Relaxed structures: Au3CuSn4

Films of Au3CuSn4 with (10-10) faces were cut to different thicknesses. Each has the bulk's composition, and bare surfaces. The in-plane lattice was held at the bulk's, and all atoms relaxed.

Au3CuSn4 (P-3m1), relaxed in PBEsol (GPAW):
{"group": "P-3m1", "cell": {"a": 4.278, "c": 10.819}, "sites": [["Au", "1a", 0, 0, 0], ["Au", "2c", 0, 0, 0.2607], ["Cu", "1b", 0, 0, 0.5], ["Sn", "2d", "1/3", "2/3", 0.3896], ["Sn", "2d", "1/3", "2/3", 0.8702]]}

The (10-10) surface of Au3CuSn4 (P-3m1), 3.7 Å film, relaxed in PBEsol (GPAW):
8
Lattice="4.2778 0 0 0 10.8183 0 0 0 15.4737" pbc="T T F"
Sn 0 9.403 6.703
Sn 0 4.212 6.846
Au 2.139 2.78 7.65
Au 2.139 0 7.737
Cu 2.139 5.409 7.737
Au 2.139 8.039 7.824
Sn 0 6.607 8.627
Sn 0 1.415 8.771

The (10-10) surface of Au3CuSn4 (P-3m1), 7.4 Å film, relaxed in PBEsol (GPAW):
16
Lattice="4.2778 0 0 0 10.8183 0 0 0 19.1843" pbc="T T F"
Sn 0 9.375 6.661
Sn 0 4.223 6.81
Au 2.139 2.796 7.797
Cu 2.139 5.395 7.847
Au 2.139 7.993 7.789
Au 2.139 10.8 7.774
Sn 0 1.366 8.862
Sn 0 6.637 8.866
Sn 2.139 4.181 10.318
Sn 2.139 9.452 10.322
Cu 0 5.424 11.338
Au 0 0.018 11.41
Au 0 2.825 11.395
Au 0 8.023 11.387
Sn 2.139 6.596 12.375
Sn 2.139 1.443 12.523

The (10-10) surface of Au3CuSn4 (P-3m1), 11.1 Å film, relaxed in PBEsol (GPAW):
24
Lattice="4.2778 0 0 0 10.8183 0 0 0 22.8948" pbc="T T F"
Sn 0 4.209 6.75
Sn 0 9.352 6.684
Au 2.139 2.788 7.828
Cu 2.139 5.389 7.836
Au 2.139 10.799 7.782
Au 2.139 7.97 7.854
Sn 0 1.351 8.902
Sn 0 6.572 8.933
Sn 2.139 4.218 10.262
Sn 2.139 9.412 10.281
Au 0 0 11.447
Au 0 2.825 11.412
Cu 0 5.409 11.447
Au 0 7.993 11.482
Sn 2.139 1.406 12.614
Sn 2.139 6.601 12.633
Sn 0 4.246 13.961
Sn 0 9.468 13.993
Au 2.139 2.848 15.041
Au 2.139 0.02 15.113
Cu 2.139 5.43 15.058
Au 2.139 8.03 15.067
Sn 0 6.61 16.145
Sn 0 1.466 16.211
